Relaxed structures: Ga4AsSb3

Films of Ga4AsSb3 with (010) faces were cut to different thicknesses. Each has the bulk's composition, and bare surfaces. Indices refer to the conventional cell of the ordered crystal (Cm). On the cubic axes of the simpler crystal in which As and Sb aren't told apart, (010) is of the type {110}. The in-plane lattice was held at the bulk's, and all atoms relaxed.

Ga4AsSb3 (Cm), relaxed in r2SCAN (VASP):
{"group": "Cm", "cell": {"a": 14.1, "b": 4.263, "c": 7.371, "beta": 100.11}, "sites": [["As", "2a", 0.4382, 0.5, 0.3131], ["Ga", "2a", 0.2466, 0, 0.7496], ["Ga", "2a", 0.2605, 0.5, 0.2516], ["Ga", "2a", 0.4953, 0, 0.4848], ["Ga", "2a", 0.4975, 0.5, 0.0141], ["Sb", "2a", 0.1863, 0.5, 0.5558], ["Sb", "2a", 0.1889, 0, 0.0683], ["Sb", "2a", 0.4367, 0, 0.8126]]}

Ga4AsSb3 (Cm), relaxed in PBEsol (VASP):
{"group": "Cm", "cell": {"a": 14.064, "b": 4.251, "c": 7.349, "beta": 100.13}, "sites": [["As", "2a", 0.4383, 0.5, 0.3135], ["Ga", "2a", 0.2467, 0, 0.7496], ["Ga", "2a", 0.2606, 0.5, 0.2516], ["Ga", "2a", 0.4952, 0, 0.4848], ["Ga", "2a", 0.4974, 0.5, 0.0143], ["Sb", "2a", 0.1862, 0.5, 0.5554], ["Sb", "2a", 0.1887, 0, 0.0682], ["Sb", "2a", 0.4368, 0, 0.8125]]}

The (010) surface of Ga4AsSb3 (Cm), 4.3 Å film, relaxed in r2SCAN (VASP):
16
Lattice="7.3709 0.0019 0 -2.4777 13.8808 0 0 0 15.1254" pbc="T T F"
Sb 1.414 1.011 6.104
Sb 6.293 4.536 6.143
Sb 1.428 11.341 6.159
As 3.86 7.934 6.49
Ga 1.038 3.377 7.213
Ga 1.084 13.763 7.167
Ga 3.495 10.185 7.341
Ga 5.869 6.856 7.352
Ga 4.734 3.245 7.784
Ga 4.63 13.796 7.774
Ga -0.2 10.317 7.913
Ga 2.323 6.822 7.958
As 5.099 0.994 8.635
Sb 2.667 4.401 8.966
Sb 0.175 7.952 9.021
Sb 5.054 11.476 8.982

The (010) surface of Ga4AsSb3 (Cm), 4.3 Å film, relaxed in PBEsol (VASP):
16
Lattice="7.3489 0 0 -2.4739 13.845 0 0 0 15.1254" pbc="T T F"
Sb 1.413 1.008 6.125
Sb 6.274 4.51 6.14
Sb 1.427 11.33 6.152
As 3.85 7.917 6.443
Ga 1.029 3.365 7.237
Ga 1.078 13.727 7.203
Ga 5.844 6.83 7.338
Ga 3.478 10.155 7.336
Ga 4.715 3.232 7.79
Ga 4.607 13.753 7.788
Ga 2.315 6.804 7.923
Ga -0.208 10.288 7.888
As 5.087 0.994 8.683
Sb 2.664 4.407 8.973
Sb 0.177 7.93 9
Sb 5.037 11.432 8.986

The (010) surface of Ga4AsSb3 (Cm), 6.4 Å film, relaxed in r2SCAN (VASP):
24
Lattice="7.3709 0.0019 0 -2.4777 13.8808 0 0 0 17.2508" pbc="T T F"
Sb 1.223 0.828 6.221
Sb 5.984 4.302 6.195
Sb 1.275 11.282 6.178
As 3.658 7.801 6.384
Ga 0.975 3.365 6.862
Ga 5.829 6.841 6.925
Ga 3.554 10.173 6.895
Ga 1.136 13.808 6.951
Ga 0.136 0.211 8.625
As 5.102 0.98 8.625
Ga 5.09 3.496 8.625
Sb 2.6 4.47 8.625
Ga 2.751 7.152 8.625
Sb 0.176 7.963 8.625
Ga 0.312 10.642 8.625
Sb 5.118 11.411 8.625
Ga 5.829 6.841 10.326
Ga 1.136 13.808 10.3
Ga 0.975 3.365 10.389
Ga 3.554 10.173 10.356
As 3.658 7.801 10.866
Sb 1.223 0.828 11.03
Sb 5.984 4.302 11.056
Sb 1.275 11.282 11.073

The (010) surface of Ga4AsSb3 (Cm), 6.4 Å film, relaxed in PBEsol (VASP):
24
Lattice="7.3489 0 0 -2.4739 13.845 0 0 0 17.2508" pbc="T T F"
Sb 1.214 0.813 6.223
Sb 5.956 4.286 6.199
Sb 1.267 11.25 6.178
As 3.632 7.777 6.376
Ga 0.963 3.346 6.881
Ga 5.801 6.819 6.943
Ga 3.539 10.147 6.92
Ga 1.124 13.765 6.969
Ga 0.148 0.221 8.625
As 5.095 0.979 8.625
Ga 5.086 3.492 8.625
Sb 2.597 4.464 8.625
Ga 2.755 7.147 8.625
Sb 0.179 7.952 8.625
Ga 0.335 10.631 8.625
Sb 5.117 11.388 8.625
Ga 5.801 6.819 10.307
Ga 3.539 10.147 10.331
Ga 1.124 13.765 10.281
Ga 0.963 3.346 10.37
As 3.632 7.777 10.875
Sb 1.214 0.813 11.028
Sb 5.956 4.286 11.051
Sb 1.267 11.25 11.073

The (010) surface of Ga4AsSb3 (Cm), 8.5 Å film, relaxed in r2SCAN (VASP):
32
Lattice="7.3709 0.0019 0 -2.4777 13.8808 0 0 0 19.3763" pbc="T T F"
Sb 6.026 4.305 6.112
Sb 1.252 11.29 6.118
Sb 1.227 0.835 6.215
As 3.642 7.785 6.413
Ga 0.953 3.349 6.953
Ga 5.791 6.791 6.999
Ga 3.454 10.136 6.999
Ga 1.076 13.752 7.068
Ga 0.144 10.553 8.439
Ga 0.027 0.14 8.512
Ga 5.052 3.437 8.456
Ga 2.671 7.095 8.581
As 5.043 0.953 8.684
Sb 2.596 4.432 8.695
Sb 0.112 7.911 8.664
Sb 5.004 11.358 8.708
Sb 1.351 0.971 10.712
Sb 6.242 4.418 10.668
As 3.804 7.894 10.692
Sb 1.357 11.372 10.681
Ga 3.91 0.155 10.795
Ga 1.382 3.613 10.938
Ga -1.212 7.081 10.864
Ga 3.814 10.377 10.92
Ga 2.314 6.812 12.308
Ga 4.693 3.196 12.377
Ga -0.286 10.289 12.423
Ga 4.552 13.732 12.378
As 4.881 0.844 12.963
Sb -0.012 7.775 13.161
Sb 2.491 4.349 13.259
Sb 4.787 11.246 13.264

The (010) surface of Ga4AsSb3 (Cm), 8.5 Å film, relaxed in PBEsol (VASP):
32
Lattice="7.3489 0 0 -2.4739 13.845 0 0 0 19.3763" pbc="T T F"
Sb 6.009 4.29 6.114
Sb 1.245 11.265 6.106
Sb 1.217 0.828 6.229
As 3.622 7.761 6.396
Ga 0.942 3.333 6.994
Ga 5.766 6.768 7.014
Ga 3.432 10.108 7.016
Ga 1.057 13.706 7.097
Ga 0.149 10.532 8.423
Ga 0.029 0.141 8.522
Ga 5.046 3.429 8.453
Ga 2.668 7.081 8.573
As 5.029 0.951 8.7
Sb 2.595 4.423 8.716
Sb 0.115 7.893 8.666
Sb 4.99 11.328 8.72
Sb 1.352 0.971 10.71
Sb 6.227 4.405 10.656
As 3.792 7.873 10.677
Sb 1.358 11.346 10.66
Ga 3.905 0.158 10.804
Ga -1.208 7.064 10.854
Ga 3.809 10.351 10.924
Ga 1.386 3.609 10.953
Ga 2.294 6.784 12.28
Ga 4.669 3.186 12.36
Ga -0.295 10.256 12.382
Ga 4.529 13.69 12.362
As 4.859 0.839 12.98
Sb -0.02 7.75 13.147
Sb 2.482 4.343 13.27
Sb 4.772 11.212 13.262

The (010) surface of Ga4AsSb3 (Cm), 10.6 Å film, relaxed in r2SCAN (VASP):
40
Lattice="7.3709 0.0019 0 -2.4777 13.8808 0 0 0 21.5017" pbc="T T F"
Sb 5.964 4.271 6.149
Sb 1.205 0.809 6.222
Sb 1.219 11.27 6.151
As 3.599 7.747 6.446
Ga 0.919 3.331 6.901
Ga 5.76 6.769 6.987
Ga 3.44 10.111 6.952
Ga 1.058 13.742 7.075
Ga 0.027 0.131 8.539
Ga 5.014 3.426 8.518
Ga 0.153 10.555 8.504
Sb 2.561 4.427 8.612
Ga 2.649 7.083 8.64
Sb 0.101 7.906 8.62
Sb 5.011 11.355 8.607
As 5.04 0.944 8.683
Ga 3.892 0.138 10.751
Sb 1.311 0.918 10.751
Ga 1.281 3.554 10.751
Sb 6.145 4.375 10.751
Ga 6.104 7.05 10.751
As 3.757 7.873 10.751
Ga 3.81 10.353 10.751
Sb 1.357 11.352 10.751
As 5.04 0.944 12.819
Sb 2.561 4.427 12.889
Ga 2.649 7.083 12.861
Sb 0.101 7.906 12.882
Sb 5.011 11.355 12.895
Ga 0.027 0.131 12.963
Ga 5.014 3.426 12.984
Ga 0.153 10.555 12.998
Ga 1.058 13.742 14.426
Ga 5.76 6.769 14.515
Ga 3.44 10.111 14.55
Ga 0.919 3.331 14.6
As 3.599 7.747 15.055
Sb 1.205 0.809 15.279
Sb 5.964 4.271 15.353
Sb 1.219 11.27 15.351

The (010) surface of Ga4AsSb3 (Cm), 10.6 Å film, relaxed in PBEsol (VASP):
40
Lattice="7.3489 0 0 -2.4739 13.845 0 0 0 21.5017" pbc="T T F"
Sb 1.2 0.798 6.234
Sb 5.944 4.257 6.16
Sb 1.206 11.238 6.156
As 3.577 7.717 6.445
Ga 0.905 3.311 6.938
Ga 5.736 6.746 7.016
Ga 3.418 10.078 6.973
Ga 1.048 13.698 7.097
Ga 0.032 0.134 8.547
Ga 5.005 3.423 8.522
Ga 0.154 10.538 8.508
Sb 2.558 4.419 8.622
Ga 2.644 7.068 8.647
Sb 0.104 7.893 8.628
Sb 4.993 11.328 8.613
As 5.03 0.945 8.689
Ga 3.886 0.139 10.751
Sb 1.311 0.91 10.751
Ga 1.278 3.542 10.751
Sb 6.128 4.365 10.751
Ga 6.086 7.032 10.751
As 3.744 7.851 10.751
Ga 3.796 10.324 10.751
Sb 1.351 11.326 10.751
As 5.03 0.945 12.813
Sb 2.558 4.419 12.88
Ga 2.644 7.068 12.855
Sb 0.104 7.893 12.874
Sb 4.993 11.328 12.888
Ga 0.032 0.134 12.955
Ga 5.005 3.423 12.98
Ga 0.154 10.538 12.994
Ga 1.048 13.698 14.405
Ga 5.736 6.746 14.486
Ga 3.418 10.078 14.529
Ga 0.905 3.311 14.564
As 3.577 7.717 15.057
Sb 1.2 0.798 15.267
Sb 5.944 4.257 15.342
Sb 1.206 11.238 15.346
